Crystal record: BaAg2Sn3 (P6/mmm)

The starting structure is a calculated one from the Alexandria database (agm005700018).

Our DFT code relaxed the cell in r2SCAN, with our DFT code's soft PAW datasets, plane waves to 500 eV, Gaussian smearing of 0.1 eV. A copy was also relaxed with the hybrid HSE06 (our DFT code) and PBEsol (our DFT code).

Computing times, on virtual CPUs of a shared AMD EPYC server
Method | k-points | One run
r2SCAN (our DFT code) | 7×7×9 | 50 s on 1 CPU
r2SCAN (VASP) | 7×7×9 | not given
PBEsol (our DFT code) | 7×7×9 | 33 s on 1 CPU
v2-sregTM (VASP) | 7×7×9 | not given
r2SCAN+SOC (our DFT code) | 7×7×9 | 60 s on 2 CPUs
HSE06 (our DFT code) | 6×6×7 | 69 s on 6 CPUs
RPA@r2SCAN (VASP) | n/a | not given
One run is the wall time to compute the 6-atom cell from scratch, at fixed geometry with those k-points, plus any analysis of its bands, orbitals and charges, which differs between methods. The RPA's time for a cell covers about twenty starts of its program, on the primitive cell and several k-meshes, which count as one run.

HSE06 tends to make a metal's bands too wide and its moments too large, so a GGA is often nearer to measurement. The density of states is a broadened average over interpolated bands, and can be 20% or more from the value at the Fermi level itself. A review of the runs doubts the density of states from HSE06 (our DFT code), as the k-mesh, or the interpolation on it, may be too coarse.

The crystal is hexagonal (P6/mmm). Its primitive cell in fractional coordinates:
a, b, c = 6.416, 6.416, 4.551 Å; α, β, γ = 90°, 90°, 120°
Ag 0.3333 0.6667 0
Ag 0.6667 0.3333 0
Sn 0.5 0 0.5
Sn 0.5 0.5 0.5
Sn 0 0.5 0.5
Ba 0 0 0

Property | r2SCAN | HSE06 | PBEsol
Formation energy (eV/atom) | −0.284 | −0.309 | −0.335
Volume per atom (Å³) | 27.04 | 27.07 | 26.11
Bulk modulus (GPa) | n/a | n/a | 55
Density of states at E_F (states/eV per atom) | 0.40 | 0.30 | 0.41
Shear modulus (GPa) | n/a | n/a | 15
Debye temperature from elasticity (K) | n/a | n/a | 161

It has no band gap in r2SCAN. It has none in HSE06 either. The machine-learned potential SevenNet-l3i5 disagrees on the Debye temperature from elasticity, giving 118 K.

At 0 K, PBEsol finds no imaginary vibration at the zone centre, though the machine-learned potential SevenNet-l3i5 finds a vibration that is very soft or unstable. The RPA's numerical error is about 5 meV per atom in a crystal with a clear gap and 15 in one without, or at times three times that, so it doesn't resolve smaller differences. In RPA@r2SCAN (VASP), at the r2SCAN geometry, this crystal's formation energy from the elements is −0.281 eV/atom.